Relaxed structures: Ti2TaNbN4

In Ti2TaNbN4 at 8 GPa, every Ti atom was replaced by Zr or Hf. Each began in the structure of Ti2TaNbN4, and the atoms and the lattice relaxed at 8 GPa within its symmetry.

Zr2TaNbN4 (P2/m), at 8 GPa, relaxed in PBE (GPAW):
{"group": "P2/m", "cell": {"a": 5.438, "b": 3.154, "c": 5.463, "beta": 109.54}, "sites": [["N", "2m", 0.2417, 0, 0.2435], ["N", "2n", 0.2438, 0.5, 0.7515], ["Nb", "1c", 0, 0, 0.5], ["Ta", "1b", 0, 0.5, 0], ["Zr", "1d", 0.5, 0, 0], ["Zr", "1h", 0.5, 0.5, 0.5]]}

Hf2TaNbN4 (P2/m), at 8 GPa, relaxed in PBE (GPAW):
{"group": "P2/m", "cell": {"a": 5.435, "b": 3.146, "c": 5.442, "beta": 109.53}, "sites": [["Hf", "1d", 0.5, 0, 0], ["Hf", "1h", 0.5, 0.5, 0.5], ["N", "2m", 0.249, 0, 0.2464], ["N", "2n", 0.2511, 0.5, 0.7538], ["Nb", "1c", 0, 0, 0.5], ["Ta", "1b", 0, 0.5, 0]]}
